Relaxed structures: Ga2AsSb

The amount of Sn in Ga2AsSb was varied, by putting it in place of one As atom (site 3 of 3) in cells of 48 and 24 atoms. In each cell the atoms and the lattice relaxed.

Ga2AsSb (Pmm2), relaxed in r2SCAN:
{"group": "Pmm2", "cell": {"a": 4.179, "b": 4.18, "c": 17.661}, "sites": [["As", "1b", 0, 0.5, 0.2542], ["As", "1b", 0, 0.5, 0.9206], ["As", "1c", 0.5, 0, 0.4086], ["Ga", "1a", 0, 0, 0.3314], ["Ga", "1a", 0, 0, 0.6645], ["Ga", "1a", 0, 0, 0.9983], ["Ga", "1d", 0.5, 0.5, 0.1766], ["Ga", "1d", 0.5, 0.5, 0.4862], ["Ga", "1d", 0.5, 0.5, 0.8429], ["Sb", "1b", 0, 0.5, 0.5755], ["Sb", "1c", 0.5, 0, 0.0875], ["Sb", "1c", 0.5, 0, 0.7536]]}

Ga2AsSb (Pmm2), relaxed in r2SCAN+D3(BJ):
{"group": "Pmm2", "cell": {"a": 4.158, "b": 4.158, "c": 17.569}, "sites": [["As", "1b", 0, 0.5, 0.2542], ["As", "1b", 0, 0.5, 0.9206], ["As", "1c", 0.5, 0, 0.4086], ["Ga", "1a", 0, 0, 0.3314], ["Ga", "1a", 0, 0, 0.6645], ["Ga", "1a", 0, 0, 0.9983], ["Ga", "1d", 0.5, 0.5, 0.1767], ["Ga", "1d", 0.5, 0.5, 0.486], ["Ga", "1d", 0.5, 0.5, 0.843], ["Sb", "1b", 0, 0.5, 0.5754], ["Sb", "1c", 0.5, 0, 0.0875], ["Sb", "1c", 0.5, 0, 0.7537]]}

Sn substituting for As (site 3 of 3) in Ga2AsSb (Pmm2), 8.33% Sn, relaxed in r2SCAN:
{"group": "Fmm2", "cell": {"a": 8.349, "b": 16.754, "c": 35.619}, "sites": [["As", "4a", 0, 0, 0.0017], ["As", "4a", 0, 0, 0.5019], ["As", "4a", 0, 0, 0.8352], ["As", "8c", 0, 0.2473, 0.8357], ["As", "8c", 0, 0.249, 0.5035], ["As", "16e", 0.25, 0.1241, 0.0793], ["Ga", "8b", 0.25, 0.25, 0.117], ["Ga", "8b", 0.25, 0.25, 0.2968], ["Ga", "8b", 0.25, 0.25, 0.4651], ["Ga", "8c", 0, 0.1237, 0.5409], ["Ga", "8c", 0, 0.1237, 0.8743], ["Ga", "8c", 0, 0.1244, 0.0407], ["Ga", "8c", 0, 0.1254, 0.2073], ["Ga", "8c", 0, 0.1277, 0.7055], ["Ga", "8c", 0, 0.1305, 0.3754], ["Ga", "8d", 0.2417, 0, 0.7944], ["Ga", "8d", 0.2493, 0, 0.1182], ["Ga", "8d", 0.2494, 0, 0.4629], ["Sb", "4a", 0, 0, 0.1633], ["Sb", "4a", 0, 0, 0.6629], ["Sb", "8c", 0, 0.2482, 0.1615], ["Sb", "16e", 0.2462, 0.1261, 0.7511], ["Sb", "16e", 0.2491, 0.1271, 0.9198], ["Sn", "4a", 0, 0, 0.3359]]}

Sn substituting for As (site 3 of 3) in Ga2AsSb (Pmm2), 8.33% Sn, relaxed in PBEsol:
{"group": "Fmm2", "cell": {"a": 8.328, "b": 16.71, "c": 35.511}, "sites": [["As", "4a", 0, 0, 0.0016], ["As", "4a", 0, 0, 0.5017], ["As", "4a", 0, 0, 0.8351], ["As", "8c", 0, 0.2473, 0.8357], ["As", "8c", 0, 0.249, 0.5035], ["As", "16e", 0.25, 0.124, 0.0793], ["Ga", "8b", 0.25, 0.25, 0.1169], ["Ga", "8b", 0.25, 0.25, 0.2969], ["Ga", "8b", 0.25, 0.25, 0.4652], ["Ga", "8c", 0, 0.1235, 0.5409], ["Ga", "8c", 0, 0.1236, 0.8743], ["Ga", "8c", 0, 0.1243, 0.0406], ["Ga", "8c", 0, 0.1254, 0.2075], ["Ga", "8c", 0, 0.1279, 0.7054], ["Ga", "8c", 0, 0.1307, 0.3754], ["Ga", "8d", 0.2417, 0, 0.7945], ["Ga", "8d", 0.2492, 0, 0.1183], ["Ga", "8d", 0.2494, 0, 0.4628], ["Sb", "4a", 0, 0, 0.1635], ["Sb", "4a", 0, 0, 0.663], ["Sb", "8c", 0, 0.2479, 0.1614], ["Sb", "16e", 0.2459, 0.1261, 0.7511], ["Sb", "16e", 0.249, 0.1273, 0.9197], ["Sn", "4a", 0, 0, 0.3359]]}

Sn substituting for As (site 3 of 3) in Ga2AsSb (Pmm2), 8.33% Sn, relaxed in r2SCAN+D3(BJ):
{"group": "Fmm2", "cell": {"a": 8.306, "b": 16.668, "c": 35.436}, "sites": [["As", "4a", 0, 0, 0.1648], ["As", "4a", 0, 0, 0.4982], ["As", "4a", 0, 0, 0.9983], ["As", "8c", 0, 0.2472, 0.1643], ["As", "8c", 0, 0.249, 0.4965], ["As", "16e", 0.25, 0.1241, 0.9207], ["Ga", "8b", 0.25, 0.25, 0.0348], ["Ga", "8b", 0.25, 0.25, 0.2031], ["Ga", "8b", 0.25, 0.25, 0.3831], ["Ga", "8c", 0, 0.1236, 0.4591], ["Ga", "8c", 0, 0.1236, 0.1257], ["Ga", "8c", 0, 0.1244, 0.9593], ["Ga", "8c", 0, 0.1254, 0.7926], ["Ga", "8c", 0, 0.1278, 0.2946], ["Ga", "8c", 0, 0.1307, 0.6246], ["Ga", "8d", 0.2417, 0, 0.2056], ["Ga", "8d", 0.2493, 0, 0.8818], ["Ga", "8d", 0.2494, 0, 0.5371], ["Sb", "4a", 0, 0, 0.3371], ["Sb", "4a", 0, 0, 0.8366], ["Sb", "8c", 0, 0.248, 0.8386], ["Sb", "16e", 0.2462, 0.1261, 0.2489], ["Sb", "16e", 0.2491, 0.1272, 0.0802], ["Sn", "4a", 0, 0, 0.6641]]}

Sn substituting for As (site 3 of 3) in Ga2AsSb (Pmm2), 16.7% Sn, relaxed in r2SCAN:
24
Lattice="-4.1896 4.1889 0 4.1896 4.1889 0 0 -4.1889 -17.9212" pbc="T T T"
Ga 0 -4.114 -17.888
Ga 0 -0.075 -17.888
Sb -2.095 0 -16.292
Sb 2.095 0 -16.292
Ga -2.06 2.094 -14.701
Ga 2.06 2.094 -14.701
As 0 -2.094 -13.362
As 0 2.094 -13.299
Ga 0 -0.018 -11.967
Ga 0 4.207 -11.967
As -2.095 0 -10.599
As 2.095 0 -10.599
Ga -2.074 2.094 -9.233
Ga 2.074 2.094 -9.233
Sb 0 6.283 -7.679
Sb 0 2.094 -7.608
Ga 0 -0.037 -6.067
Ga 0 4.226 -6.067
Sb -2.095 4.189 -4.476
Sb 2.095 4.189 -4.476
Ga -2.02 2.094 -2.869
Ga 2.02 2.094 -2.869
As 0 2.094 -1.422
Sn 0 6.283 -1.421

Sn substituting for As (site 3 of 3) in Ga2AsSb (Pmm2), 16.7% Sn, relaxed in PBEsol:
24
Lattice="-4.1779 4.1774 0 4.1779 4.1774 0 0 -4.1774 -17.8638" pbc="T T T"
Ga 0 -4.102 -17.833
Ga 0 -0.075 -17.833
Sb -2.089 0 -16.243
Sb 2.089 0 -16.243
Ga -2.051 2.089 -14.655
Ga 2.051 2.089 -14.655
As 0 -2.089 -13.327
As 0 2.089 -13.253
Ga 0 -0.021 -11.929
Ga 0 4.199 -11.929
As -2.089 0 -10.565
As 2.089 0 -10.565
Ga -2.063 2.089 -9.204
Ga 2.063 2.089 -9.204
Sb 0 6.266 -7.66
Sb 0 2.089 -7.575
Ga 0 -0.042 -6.046
Ga 0 4.22 -6.046
Sb -2.089 4.177 -4.459
Sb 2.089 4.177 -4.459
Ga -2.013 2.089 -2.858
Ga 2.013 2.089 -2.858
As 0 2.089 -1.417
Sn 0 6.266 -1.416

Sn substituting for As (site 3 of 3) in Ga2AsSb (Pmm2), 16.7% Sn, relaxed in r2SCAN+D3(BJ):
24
Lattice="-4.1675 4.1673 0 4.1675 4.1673 0 0 -4.1673 -17.8271" pbc="T T T"
Ga 0 -4.092 -17.795
Ga 0 -0.075 -17.795
Sb -2.084 0 -16.206
Sb 2.084 0 -16.206
Ga -2.048 2.084 -14.622
Ga 2.048 2.084 -14.622
As 0 -2.084 -13.294
As 0 2.084 -13.226
Ga 0 -0.019 -11.905
Ga 0 4.187 -11.905
As -2.084 0 -10.544
As 2.084 0 -10.544
Ga -2.061 2.084 -9.187
Ga 2.061 2.084 -9.187
Sb 0 2.084 -7.566
Sb 0 6.251 -7.643
Ga 0 -0.039 -6.035
Ga 0 4.207 -6.035
Sb -2.084 4.167 -4.451
Sb 2.084 4.167 -4.451
Ga -2.008 2.084 -2.853
Ga 2.008 2.084 -2.853
As 0 2.084 -1.414
Sn 0 6.251 -1.412
